Relaxed structures: Hf2ZrTiS8

One point defect at a time was put into Hf2ZrTiS8: S vacancy (site 2 of 8); S vacancy (site 5 of 8); S vacancy (site 6 of 8). The perfect cell has 36 atoms. Its lattice was held, and the atoms relaxed.

Hf2ZrTiS8 (P3m1), relaxed in r2SCAN+D3(BJ)-ATM:
{"group": "P3m1", "cell": {"a": 3.596, "c": 23.433}, "sites": [["Hf", "1a", 0, 0, 0.2537], ["Hf", "1a", 0, 0, 0.9999], ["S", "1b", "1/3", "2/3", 0.0619], ["S", "1b", "1/3", "2/3", 0.3156], ["S", "1b", "1/3", "2/3", 0.5567], ["S", "1b", "1/3", "2/3", 0.8093], ["S", "1c", "2/3", "1/3", 0.1917], ["S", "1c", "2/3", "1/3", 0.4435], ["S", "1c", "2/3", "1/3", 0.6833], ["S", "1c", "2/3", "1/3", 0.9379], ["Ti", "1a", 0, 0, 0.5001], ["Zr", "1a", 0, 0, 0.7463]]}

A neutral S vacancy (site 2 of 8) in Hf2ZrTiS8 (P3m1), 36-atom cell, spin-polarized, relaxed in rVV10 (doubtful):
{"group": "P31m", "cell": {"a": 6.286, "c": 23.22}, "sites": [["Hf", "3c", 0, 0.3336, 0.7469], ["Hf", "3c", 0, 0.3826, 0.9969], ["S", "1a", 0, 0, 0.317], ["S", "1a", 0, 0, 0.5582], ["S", "1a", 0, 0, 0.8105], ["S", "2b", "1/3", "2/3", 0.0659], ["S", "2b", "1/3", "2/3", 0.317], ["S", "2b", "1/3", "2/3", 0.5582], ["S", "2b", "1/3", "2/3", 0.811], ["S", "3c", 0, 0.6667, 0.4421], ["S", "3c", 0, 0.6667, 0.6839], ["S", "3c", 0, 0.6673, 0.188], ["S", "3c", 0, 0.6978, 0.938], ["Ti", "3c", 0, 0.3333, 0.5001], ["Zr", "3c", 0, 0.3334, 0.253]]}

A neutral S vacancy (site 2 of 8) in Hf2ZrTiS8 (P3m1), 36-atom cell, spin-polarized, relaxed in r2SCAN+D3(BJ)-ATM (doubtful):
{"group": "P31m", "cell": {"a": 6.229, "c": 23.433}, "sites": [["Hf", "3c", 0, 0.3335, 0.7468], ["Hf", "3c", 0, 0.3836, 0.9964], ["S", "1a", 0, 0, 0.3161], ["S", "1a", 0, 0, 0.5568], ["S", "1a", 0, 0, 0.809], ["S", "2b", "1/3", "2/3", 0.0641], ["S", "2b", "1/3", "2/3", 0.3162], ["S", "2b", "1/3", "2/3", 0.5568], ["S", "2b", "1/3", "2/3", 0.8093], ["S", "3c", 0, 0.6667, 0.6852], ["S", "3c", 0, 0.6667, 0.4432], ["S", "3c", 0, 0.6671, 0.1898], ["S", "3c", 0, 0.6988, 0.9392], ["Ti", "3c", 0, 0.3333, 0.4999], ["Zr", "3c", 0, 0.3334, 0.2535]]}

A neutral S vacancy (site 5 of 8) in Hf2ZrTiS8 (P3m1), 36-atom cell, relaxed in r2SCAN+D3(BJ):
{"group": "P31m", "cell": {"a": 6.221, "c": 23.269}, "sites": [["Hf", "3c", 0, 0.6165, 0.2505], ["Hf", "3c", 0, 0.6665, 0.0005], ["S", "1a", 0, 0, 0.0631], ["S", "1a", 0, 0, 0.5565], ["S", "1a", 0, 0, 0.8099], ["S", "2b", "1/3", "2/3", 0.0634], ["S", "2b", "1/3", "2/3", 0.3184], ["S", "2b", "1/3", "2/3", 0.5564], ["S", "2b", "1/3", "2/3", 0.8099], ["S", "3c", 0, 0.3014, 0.1927], ["S", "3c", 0, 0.3323, 0.4418], ["S", "3c", 0, 0.3333, 0.6828], ["S", "3c", 0, 0.3333, 0.9383], ["Ti", "3c", 0, 0.6671, 0.4997], ["Zr", "3c", 0, 0.6667, 0.7461]]}

A neutral S vacancy (site 5 of 8) in Hf2ZrTiS8 (P3m1), 36-atom cell, relaxed in rVV10:
{"group": "P31m", "cell": {"a": 6.286, "c": 23.22}, "sites": [["Hf", "3c", 0, 0.6172, 0.7493], ["Hf", "3c", 0, 0.6664, 0.9996], ["S", "1a", 0, 0, 0.1889], ["S", "1a", 0, 0, 0.443], ["S", "1a", 0, 0, 0.936], ["S", "2b", "1/3", "2/3", 0.1889], ["S", "2b", "1/3", "2/3", 0.4432], ["S", "2b", "1/3", "2/3", 0.6804], ["S", "2b", "1/3", "2/3", 0.9356], ["S", "3c", 0, 0.3021, 0.8082], ["S", "3c", 0, 0.332, 0.5595], ["S", "3c", 0, 0.3333, 0.0627], ["S", "3c", 0, 0.3333, 0.3177], ["Ti", "3c", 0, 0.6672, 0.5007], ["Zr", "3c", 0, 0.6667, 0.2535]]}

A neutral S vacancy (site 5 of 8) in Hf2ZrTiS8 (P3m1), 36-atom cell, relaxed in r2SCAN+D3(BJ)-ATM:
{"group": "P31m", "cell": {"a": 6.229, "c": 23.433}, "sites": [["Hf", "3c", 0, 0.6163, 0.7495], ["Hf", "3c", 0, 0.6665, 0.9995], ["S", "1a", 0, 0, 0.1905], ["S", "1a", 0, 0, 0.444], ["S", "1a", 0, 0, 0.9374], ["S", "2b", "1/3", "2/3", 0.1905], ["S", "2b", "1/3", "2/3", 0.4441], ["S", "2b", "1/3", "2/3", 0.682], ["S", "2b", "1/3", "2/3", 0.9371], ["S", "3c", 0, 0.3013, 0.8068], ["S", "3c", 0, 0.3324, 0.5579], ["S", "3c", 0, 0.3333, 0.3167], ["S", "3c", 0, 0.3333, 0.0612], ["Ti", "3c", 0, 0.667, 0.5005], ["Zr", "3c", 0, 0.6667, 0.2538]]}

A neutral S vacancy (site 6 of 8) in Hf2ZrTiS8 (P3m1), 36-atom cell, spin-polarized, relaxed in r2SCAN+D3(BJ):
{"group": "P31m", "cell": {"a": 6.221, "c": 23.269}, "sites": [["Hf", "3c", 0, "1/3", 0.9998], ["Hf", "3c", 0, 0.3334, 0.2534], ["S", "1a", 0, 0, 0.1911], ["S", "1a", 0, 0, 0.6831], ["S", "1a", 0, 0, 0.9374], ["S", "2b", "1/3", "2/3", 0.1911], ["S", "2b", "1/3", "2/3", 0.442], ["S", "2b", "1/3", "2/3", 0.6826], ["S", "2b", "1/3", "2/3", 0.9374], ["S", "3c", 0, 0.6666, 0.8099], ["S", "3c", 0, 0.6667, 0.0623], ["S", "3c", 0, 0.6671, 0.316], ["S", "3c", 0, 0.7031, 0.5545], ["Ti", "3c", 0, 0.3946, 0.5044], ["Zr", "3c", 0, 0.3335, 0.7464]]}

A neutral S vacancy (site 6 of 8) in Hf2ZrTiS8 (P3m1), 36-atom cell, spin-polarized, relaxed in rVV10:
{"group": "P31m", "cell": {"a": 6.286, "c": 23.22}, "sites": [["Hf", "3c", 0, 0.3333, 0], ["Hf", "3c", 0, 0.3334, 0.7468], ["S", "1a", 0, 0, 0.0633], ["S", "1a", 0, 0, 0.3176], ["S", "1a", 0, 0, 0.81], ["S", "2b", "1/3", "2/3", 0.0633], ["S", "2b", "1/3", "2/3", 0.3181], ["S", "2b", "1/3", "2/3", 0.5592], ["S", "2b", "1/3", "2/3", 0.81], ["S", "3c", 0, 0.6666, 0.1891], ["S", "3c", 0, 0.6667, 0.9365], ["S", "3c", 0, 0.6672, 0.6831], ["S", "3c", 0, 0.7034, 0.4452], ["Ti", "3c", 0, 0.3956, 0.496], ["Zr", "3c", 0, 0.3335, 0.2533]]}

A neutral S vacancy (site 6 of 8) in Hf2ZrTiS8 (P3m1), 36-atom cell, spin-polarized, relaxed in r2SCAN+D3(BJ)-ATM:
{"group": "P31m", "cell": {"a": 6.229, "c": 23.433}, "sites": [["Hf", "3c", 0, 0.3333, 0.0002], ["Hf", "3c", 0, 0.3334, 0.7467], ["S", "1a", 0, 0, 0.0621], ["S", "1a", 0, 0, 0.3164], ["S", "1a", 0, 0, 0.8086], ["S", "2b", "1/3", "2/3", 0.0621], ["S", "2b", "1/3", "2/3", 0.3168], ["S", "2b", "1/3", "2/3", 0.5574], ["S", "2b", "1/3", "2/3", 0.8085], ["S", "3c", 0, 0.6666, 0.1906], ["S", "3c", 0, 0.6667, 0.9382], ["S", "3c", 0, 0.667, 0.6846], ["S", "3c", 0, 0.7032, 0.4457], ["Ti", "3c", 0, 0.3947, 0.4954], ["Zr", "3c", 0, 0.3334, 0.2536]]}
